Computed properties of Pt2Cu3Ag3 (R-3m)

Pt2Cu3Ag3 was modelled from PtCu3 (Pm-3m) by making a 1 + 1 superlattice of Cu and Ag (111) planes.

The geometry is from r2SCAN (VASP, 500 eV cutoff) under symmetry constraints. Single-point runs followed with AM05 (VASP). Values from PBEsol (Quantum ESPRESSO) and the machine-learned potential PET-OMat-S follow a separate relaxation.

Computing times, on virtual CPUs of a shared Intel Xeon server
Method | k-points | One run
r2SCAN (VASP) | 10×10×10 | not given
r2SCAN (GPAW) | 10×10×10 | 5.5 min on 8 CPUs
PBEsol (Quantum ESPRESSO) | 10×10×10 | not given
AM05 (VASP) | 10×10×10 | not given
PET-OMat-S | n/a | under 1 s on 1 CPU
One run is the wall time to compute the 8-atom cell from scratch, at fixed geometry with those k-points, plus any analysis of its bands, orbitals and charges, which differs between methods.

The density of states is a broadened average over interpolated bands, and can be 20% or more from the value at the Fermi level itself.

The crystal is trigonal (R-3m). Its primitive cell in extended XYZ format, in Å:
8
Lattice="5.5324 0 0 -2.7662 4.7912 0 0 3.1941 4.4479" pbc="T T T"
Ag 1.383 2.396 0
Ag 2.766 0 0
Ag -1.383 2.396 0
Cu -1.383 3.993 2.224
Cu 0 1.597 2.224
Cu 1.383 3.993 2.224
Pt 0 0 0
Pt 2.766 1.597 2.224

At 0 K, PET-OMat-S finds no imaginary vibration in a supercell of 64 atoms.

Method | Formation energy (eV/atom) | Volume per atom (Å³) | Bulk modulus (GPa) | Density of states within 0.4 eV of E_F (states/eV per atom)
r2SCAN | 0.012 | 14.74 | n/a | 0.34
PBEsol | 0.035 | 14.34 | n/a | 0.41
PET-OMat-S | 0.012 | 15.05 | 139 | n/a
AM05 | n/a | n/a | n/a | 0.40

It has no band gap in r2SCAN.